Relaxed structures: NaEuZn2

Hydrostatic pressure was applied to NaEuZn2. The atoms and the lattice relaxed at each pressure.

NaEuZn2 (P4/mmm), spin-polarized, relaxed in PBE (VASP):
{"group": "P4/mmm", "cell": {"a": 3.675, "c": 7.393}, "sites": [["Eu", "1a", 0, 0, 0], ["Na", "1b", 0, 0, 0.5], ["Zn", "2h", 0.5, 0.5, 0.2485]]}

NaEuZn2 (P4/mmm), at 1 GPa, spin-polarized, relaxed in PBE (VASP):
{"group": "P4/mmm", "cell": {"a": 3.632, "c": 7.257}, "sites": [["Eu", "1a", 0, 0, 0], ["Na", "1b", 0, 0, 0.5], ["Zn", "2h", 0.5, 0.5, 0.2546]]}

NaEuZn2 (P4/mmm), at 1.5 GPa, spin-polarized, relaxed in PBE (VASP):
{"group": "P4/mmm", "cell": {"a": 3.613, "c": 7.206}, "sites": [["Eu", "1a", 0, 0, 0], ["Na", "1b", 0, 0, 0.5], ["Zn", "2h", 0.5, 0.5, 0.2566]]}

NaEuZn2 (P4/mmm), at 2 GPa, spin-polarized, relaxed in PBE (VASP):
{"group": "P4/mmm", "cell": {"a": 3.596, "c": 7.159}, "sites": [["Eu", "1a", 0, 0, 0], ["Na", "1b", 0, 0, 0.5], ["Zn", "2h", 0.5, 0.5, 0.2583]]}
